Crystal record: Mn2RhCo (Fm-3m)

This crystal was derived from Fe2RhCo (Fm-3m; itself made from CoFe by substitution) by replacing Fe by Mn.

PBEsol: plane-wave DFT (VASP), gave the structure
SevenNet-0: machine-learned potential, relaxed for itself

Computing times, on virtual CPUs of a shared server
Method | k-points | One run
PBEsol (VASP) | 12×12×12 | 2.3 min on 1 CPU
SevenNet-0 | n/a | under 1 s on 1 CPU
One run is the wall time to compute the 4-atom cell from scratch, at fixed geometry with those k-points, plus any analysis of its bands, orbitals and charges, which differs between methods.

The density of states is a broadened average over interpolated bands, and can be 20% or more from the value at the Fermi level itself. The formation energy's elemental references include antiferromagnetic fcc Mn. The Fermi velocity is from interpolated bands, which at times puts it 10 to 20% too low. The spins were started parallel, and another order may lie lower.

data_Mn2RhCo
_symmetry_space_group_name_H-M 'Fm-3m'
_symmetry_Int_Tables_number 225
_cell_length_a 5.814
_cell_length_b 5.814
_cell_length_c 5.814
_cell_angle_alpha 90
_cell_angle_beta 90
_cell_angle_gamma 90
loop_
_atom_site_label
_atom_site_fract_x
_atom_site_fract_y
_atom_site_fract_z
Mn1 0.25 0.25 0.25
Co1 0 0 0.5
Rh1 0 0 0

Formation energy (eV/atom): PBEsol gives 0.004, SevenNet-0 gives −0.095
Spin moment per atom (μB): PBEsol gives 2.01
Volume per atom (Å³): PBEsol gives 12.28, SevenNet-0 gives 13.26
Bulk modulus (GPa): SevenNet-0 gives 216
Density of states at E_F (states/eV per atom): PBEsol gives 0.71
Mean Fermi velocity (10⁵ m/s): PBEsol gives 3.3

It has no band gap in PBEsol, and the states at the Fermi level are mainly Mn d, Rh d and Co d.

At 0 K, SevenNet-0 finds no imaginary vibration in a supercell of 32 atoms.